Relaxed structures: SiO2

Hydrostatic pressure was applied to SiO2. The atoms and the lattice relaxed at each pressure.

SiO2 (Fd-3m), at 1.5 GPa, relaxed in PBE (Quantum ESPRESSO):
{"group": "Fd-3m", "origin": 2, "cell": {"a": 7.439}, "sites": [["O", "16c", 0, 0, 0], ["Si", "8a", 0.125, 0.125, 0.125]]}

SiO2 (Fd-3m), at 3 GPa, relaxed in PBE (Quantum ESPRESSO):
{"group": "Fd-3m", "origin": 2, "cell": {"a": 7.416}, "sites": [["O", "16c", 0, 0, 0], ["Si", "8a", 0.125, 0.125, 0.125]]}

SiO2 (Fd-3m), at 4.5 GPa, relaxed in PBE (Quantum ESPRESSO):
{"group": "Fd-3m", "origin": 2, "cell": {"a": 7.392}, "sites": [["O", "16c", 0, 0, 0], ["Si", "8a", 0.125, 0.125, 0.125]]}
